Computed properties of Hg4BeSe4Te (Imm2)

Hg4BeSe4Te was built from Hg4ZnSe4Te (Imm2; itself made from HgSe by substitution) by replacing Zn by Be.

r2SCAN: meta-GGA DFT (our DFT code), gave the structure
HSE06: hybrid DFT (VASP), at the r2SCAN geometry
PBEsol: plane-wave DFT (our DFT code), relaxed for itself
MACE-MPA-0: machine-learned potential, relaxed for itself

Computing times, on virtual CPUs of a shared AMD EPYC server
Method | k-points | One run
r2SCAN (our DFT code) | 6×6×6 | 2.4 min on 1 CPU
PBEsol (our DFT code) | 6×6×6 | 80 s on 1 CPU
r2SCAN+rVV10 (our DFT code) | 6×6×6 | 1.9 min on 1 CPU
HSE06 (VASP) | 3×3×3 | not given
MACE-MPA-0 | n/a | under 1 s on 1 CPU
One run is the wall time to compute the 10-atom cell from scratch, at fixed geometry with those k-points, plus any analysis of its bands, orbitals and charges, which differs between methods.

Spin-orbit coupling is left out of the properties listed below, though the crystal holds Hg and Te.

The crystal is orthorhombic (Imm2). Its primitive cell in POSCAR format:
Hg4BeSe4Te
1.0
0 -4.2585 0
-4.2195 0 0
2.1098 -2.1293 -15.5518
Be Se Te Hg
1 4 1 4
Direct
0.1948 0.8052 0.6105
0.9511 0.5489 0.0977
0.3472 0.1528 0.3056
0.1597 0.3403 0.6807
0.555 0.945 0.8899
0.7361 0.7639 0.5277
0.0035 0.9965 0.993
0.3997 0.6003 0.2007
0.7955 0.2045 0.409
0.6074 0.3926 0.7852

Be has 2 Se at 2.38 and 2 Te at 2.49 Å.

Property | Method and value
Band gap (eV) | r2SCAN gives 0.00, HSE06 gives 0.20, PBEsol gives 0.00
Formation energy (eV/atom) | r2SCAN gives −0.292, PBEsol gives −0.232, MACE-MPA-0 gives −0.239
Volume per atom (Å³) | r2SCAN gives 27.94, PBEsol gives 27.26, MACE-MPA-0 gives 28.95
Bulk modulus (GPa) | PBEsol gives 53
Shear modulus (GPa) | PBEsol gives 17
Debye temperature from elasticity (K) | PBEsol gives 166

It has no band gap in r2SCAN.

At 0 K, r2SCAN finds no imaginary vibration at the zone centre, though MACE-MPA-0 finds a vibration that is very soft or unstable.